Hexagonal ScCuSn from first principles

ScCuSn was modelled from ScCuGe (P-62m) by replacing Ge by Sn.

We optimised the atoms and lattice with plane-wave r2SCAN in VASP, keeping the symmetry. For comparison we relaxed it with PBEsol (VASP), the machine-learned potential PET-OMAD-S and GAM (VASP).

Computing times, on virtual CPUs of a shared AMD EPYC server
Method | k-points | One run
r2SCAN (VASP) | 5×5×8 | not given
r2SCAN (GPAW) | 5×5×8 | 29 min on 8 CPUs
PBEsol (VASP) | 5×5×8 | not given
GAM (VASP) | 5×5×8 | not given
PET-OMAD-S | n/a | under 1 s on 1 CPU
One run is the wall time to compute the 9-atom cell from scratch, at fixed geometry with those k-points, plus any analysis of its bands, orbitals and charges, which differs between methods.

GAM is a nonseparable gradient functional of the Minnesota family, made for molecules, including those with transition metals. The density of states is a broadened average over interpolated bands, and can be 20% or more from the value at the Fermi level itself.

Hexagonal, P-62m (No. 189), with a = 6.757 Å, c = 4.322 Å
Sc 3f (0, 0.4516, 0)
Cu 3g (0, 0.7656, 1/2)
Sn 1a (0, 0, 0), 2d (1/3, 2/3, 1/2)

At 0 K, PET-OMAD-S finds a vibration that is very soft or unstable.

Property | r2SCAN | PBEsol | PET-OMAD-S | GAM
Formation energy (eV/atom) | −0.526 | −0.537 | −0.534 | −0.322
Volume per atom (Å³) | 18.99 | 18.46 | 18.40 | 19.53
Bulk modulus (GPa) | n/a | n/a | 90 | n/a
Density of states at E_F (states/eV per atom) | 0.18 | 0.21 | n/a | 0.30

It has no band gap in r2SCAN, and the states at the Fermi level are mainly Sc d.

A sample of this composition has been made, with a cell that fits P63mc (Sebastian et al., 2006).